Relaxed structures: Mn2TeSe

One point defect at a time was put into Mn2TeSe: Te vacancy; Se-on-Mn antisite; Se vacancy. The perfect cell has 28 atoms. Its lattice was held, and the atoms relaxed.

Mn2TeSe (R-3m), spin-polarized, relaxed in PBEsol (GPAW):
{"group": "R-3m", "cell": {"a": 3.857, "c": 18.92}, "sites": [["Mn", "6c", 0, 0, 0.2406], ["Se", "3b", 0, 0, 0.5], ["Te", "3a", 0, 0, 0]]}

A neutral Te vacancy in Mn2TeSe (R-3m), 28-atom cell, spin-polarized, relaxed in PBEsol (GPAW):
{"group": "R3", "cell": {"a": 10.204, "c": 18.92}, "sites": [["Mn", "3a", 0, 0, 0.177], ["Mn", "3a", 0, 0, 0.6802], ["Mn", "9b", 0.0435, 0.4414, 0.4952], ["Mn", "9b", 0.0571, 0.2511, 0.364], ["Mn", "9b", 0.108, 0.7313, 0.6953], ["Mn", "9b", 0.1393, 0.7238, 0.1598], ["Se", "3a", 0, 0, 0.4286], ["Se", "9b", 0.0506, 0.2184, 0.0804], ["Se", "9b", 0.1656, 0.7173, 0.4434], ["Te", "9b", 0.0457, 0.2419, 0.5937], ["Te", "9b", 0.1372, 0.7124, 0.9301]]}

A neutral Se-on-Mn antisite in Mn2TeSe (R-3m), 28-atom cell, spin-polarized, relaxed in PBEsol (GPAW):
{"group": "R3", "cell": {"a": 10.204, "c": 18.92}, "sites": [["Mn", "3a", 0, 0, 0.1641], ["Mn", "9b", 0.0303, 0.1949, 0.8016], ["Mn", "9b", 0.0568, 0.2502, 0.3552], ["Mn", "9b", 0.1499, 0.7106, 0.6869], ["Mn", "9b", 0.1688, 0.7252, 0.1918], ["Se", "3a", 0, 0, 0.4392], ["Se", "3a", 0, 0, 0.711], ["Se", "9b", 0.0424, 0.2389, 0.0963], ["Se", "9b", 0.086, 0.7155, 0.4393], ["Te", "3a", 0, 0, 0.9181], ["Te", "9b", 0.0468, 0.4443, 0.2544], ["Te", "9b", 0.146, 0.7073, 0.9304]]}

A neutral Se vacancy in Mn2TeSe (R-3m), 28-atom cell, spin-polarized, relaxed in PBEsol (GPAW):
{"group": "R3", "cell": {"a": 10.204, "c": 18.92}, "sites": [["Mn", "3a", 0, 0, 0.1193], ["Mn", "3a", 0, 0, 0.5949], ["Mn", "9b", 0.0301, 0.1672, 0.8021], ["Mn", "9b", 0.0629, 0.2476, 0.2642], ["Mn", "9b", 0.1486, 0.7295, 0.1166], ["Mn", "9b", 0.1681, 0.1378, 0.9124], ["Se", "9b", 0.0585, 0.2482, 0.5227], ["Se", "9b", 0.1438, 0.7252, 0.8581], ["Te", "3a", 0, 0, 0.3571], ["Te", "9b", 0.047, 0.2311, 0.0183], ["Te", "9b", 0.1493, 0.7136, 0.3627]]}
